Relaxed structures: SrMo2Si2C

In SrMo2Si2C, a fraction x of the Si atoms was replaced by Ge. Every composition used one cell of 12 atoms with 4 of these sites, and the atoms and the lattice relaxed.

SrMo2Si2C (P4/mmm), relaxed in BEEF-vdW (VASP):
{"group": "P4/mmm", "cell": {"a": 4.225, "c": 5.605}, "sites": [["C", "1b", 0, 0, 0.5], ["Mo", "2e", 0, 0.5, 0.5], ["Si", "2h", 0.5, 0.5, 0.223], ["Sr", "1a", 0, 0, 0]]}

SrMo2Si2C (P4/mmm), relaxed in r2SCAN+SOC (our DFT code):
{"group": "P4/mmm", "cell": {"a": 4.213, "c": 5.595}, "sites": [["C", "1b", 0, 0, 0.5], ["Mo", "2e", 0, 0.5, 0.5], ["Si", "2h", 0.5, 0.5, 0.2257], ["Sr", "1a", 0, 0, 0]]}

Sr2Mo4Si3GeC2 (I4mm), relaxed in PBEsol (our DFT code):
{"group": "I4mm", "cell": {"a": 5.918, "c": 11.192}, "sites": [["C", "4b", 0, 0.5, 0.2486], ["Ge", "2a", 0, 0, 0.1071], ["Mo", "8c", 0.2494, 0.2494, 0.752], ["Si", "2a", 0, 0, 0.3897], ["Si", "2a", 0, 0, 0.6137], ["Si", "2a", 0, 0, 0.8835], ["Sr", "4b", 0, 0.5, 0.0004]]}

Sr2Mo4Si3GeC2 (I4mm), relaxed in BEEF-vdW (VASP):
{"group": "I4mm", "cell": {"a": 5.983, "c": 11.324}, "sites": [["C", "4b", 0, 0.5, 0.2488], ["Ge", "2a", 0, 0, 0.1063], ["Mo", "8c", 0.2492, 0.2492, 0.7522], ["Si", "2a", 0, 0, 0.3904], ["Si", "2a", 0, 0, 0.6131], ["Si", "2a", 0, 0, 0.8831], ["Sr", "4b", 0, 0.5, 0.0003]]}

Sr2Mo4Si3GeC2 (I4mm), relaxed in r2SCAN+SOC (our DFT code):
{"group": "I4mm", "cell": {"a": 5.961, "c": 11.289}, "sites": [["C", "4b", 0, 0.5, 0.2484], ["Ge", "2a", 0, 0, 0.1072], ["Mo", "8c", 0.2494, 0.2494, 0.7521], ["Si", "2a", 0, 0, 0.3892], ["Si", "2a", 0, 0, 0.6145], ["Si", "2a", 0, 0, 0.8827], ["Sr", "4b", 0, 0.5, 0.0006]]}

SrMo2SiGeC (P4mm), relaxed in r2SCAN (our DFT code):
{"group": "P4mm", "cell": {"a": 4.215, "c": 5.701}, "sites": [["C", "1b", 0.5, 0.5, 0.4945], ["Ge", "1a", 0, 0, 0.2171], ["Mo", "2c", 0, 0.5, 0.5082], ["Si", "1a", 0, 0, 0.7694], ["Sr", "1b", 0.5, 0.5, 0.0025]]}

SrMo2SiGeC (P4mm), relaxed in PBEsol (our DFT code):
{"group": "P4mm", "cell": {"a": 4.186, "c": 5.647}, "sites": [["C", "1b", 0.5, 0.5, 0.4947], ["Ge", "1a", 0, 0, 0.2168], ["Mo", "2c", 0, 0.5, 0.508], ["Si", "1a", 0, 0, 0.7706], ["Sr", "1b", 0.5, 0.5, 0.0019]]}

SrMo2SiGeC (P4mm), relaxed in BEEF-vdW (VASP):
{"group": "P4mm", "cell": {"a": 4.233, "c": 5.726}, "sites": [["C", "1a", 0, 0, 0.4958], ["Ge", "1b", 0.5, 0.5, 0.2155], ["Mo", "2c", 0, 0.5, 0.5089], ["Si", "1b", 0.5, 0.5, 0.7698], ["Sr", "1a", 0, 0, 0.0011]]}

SrMo2SiGeC (P4mm), relaxed in r2SCAN+SOC (our DFT code):
{"group": "P4mm", "cell": {"a": 4.215, "c": 5.7}, "sites": [["C", "1a", 0, 0, 0.4944], ["Ge", "1b", 0.5, 0.5, 0.2172], ["Mo", "2c", 0, 0.5, 0.5082], ["Si", "1b", 0.5, 0.5, 0.7695], ["Sr", "1a", 0, 0, 0.0024]]}

SrMo2SiGeC (P4mm), relaxed in HSE06 (our DFT code):
{"group": "P4mm", "cell": {"a": 4.201, "c": 5.667}, "sites": [["C", "1b", 0.5, 0.5, 0.499], ["Ge", "1a", 0, 0, 0.2182], ["Mo", "2c", 0, 0.5, 0.5071], ["Si", "1a", 0, 0, 0.7671], ["Sr", "1b", 0.5, 0.5, 0.0015]]}

Sr2Mo4SiGe3C2 (I4mm), relaxed in PBEsol (our DFT code):
{"group": "I4mm", "cell": {"a": 5.926, "c": 11.392}, "sites": [["C", "4b", 0, 0.5, 0.2482], ["Ge", "2a", 0, 0, 0.1071], ["Ge", "2a", 0, 0, 0.3903], ["Ge", "2a", 0, 0, 0.6124], ["Mo", "8c", 0.2492, 0.2492, 0.7521], ["Si", "2a", 0, 0, 0.8841], ["Sr", "4b", 0, 0.5, 0.0005]]}

Sr2Mo4SiGe3C2 (I4mm), relaxed in BEEF-vdW (VASP):
{"group": "I4mm", "cell": {"a": 5.995, "c": 11.572}, "sites": [["C", "4b", 0, 0.5, 0.2487], ["Ge", "2a", 0, 0, 0.1065], ["Ge", "2a", 0, 0, 0.3902], ["Ge", "2a", 0, 0, 0.6125], ["Mo", "8c", 0.2489, 0.2489, 0.7524], ["Si", "2a", 0, 0, 0.8836], ["Sr", "4b", 0, 0.5, 0.0003]]}

Sr2Mo4SiGe3C2 (I4mm), relaxed in r2SCAN+SOC (our DFT code):
{"group": "I4mm", "cell": {"a": 5.966, "c": 11.502}, "sites": [["C", "4b", 0, 0.5, 0.2481], ["Ge", "2a", 0, 0, 0.1071], ["Ge", "2a", 0, 0, 0.3902], ["Ge", "2a", 0, 0, 0.6126], ["Mo", "8c", 0.249, 0.249, 0.7522], ["Si", "2a", 0, 0, 0.8836], ["Sr", "4b", 0, 0.5, 0.0007]]}

SrMo2Ge2C (P4/mmm), relaxed in r2SCAN (our DFT code):
{"group": "P4/mmm", "cell": {"a": 4.22, "c": 5.806}, "sites": [["C", "1b", 0, 0, 0.5], ["Ge", "2h", 0.5, 0.5, 0.2222], ["Mo", "2e", 0, 0.5, 0.5], ["Sr", "1a", 0, 0, 0]]}

SrMo2Ge2C (P4/mmm), relaxed in PBEsol (our DFT code):
{"group": "P4/mmm", "cell": {"a": 4.192, "c": 5.749}, "sites": [["C", "1b", 0, 0, 0.5], ["Ge", "2h", 0.5, 0.5, 0.2219], ["Mo", "2e", 0, 0.5, 0.5], ["Sr", "1a", 0, 0, 0]]}

SrMo2Ge2C (P4/mmm), relaxed in BEEF-vdW (VASP):
{"group": "P4/mmm", "cell": {"a": 4.244, "c": 5.851}, "sites": [["C", "1b", 0, 0, 0.5], ["Ge", "2h", 0.5, 0.5, 0.2223], ["Mo", "2e", 0, 0.5, 0.5], ["Sr", "1a", 0, 0, 0]]}

SrMo2Ge2C (P4/mmm), relaxed in r2SCAN+SOC (our DFT code):
{"group": "P4/mmm", "cell": {"a": 4.221, "c": 5.804}, "sites": [["C", "1b", 0, 0, 0.5], ["Ge", "2h", 0.5, 0.5, 0.2222], ["Mo", "2e", 0, 0.5, 0.5], ["Sr", "1a", 0, 0, 0]]}

SrMo2Ge2C (P4/mmm), relaxed in HSE06 (our DFT code):
{"group": "P4/mmm", "cell": {"a": 4.21, "c": 5.762}, "sites": [["C", "1b", 0, 0, 0.5], ["Ge", "2h", 0.5, 0.5, 0.2243], ["Mo", "2e", 0, 0.5, 0.5], ["Sr", "1a", 0, 0, 0]]}
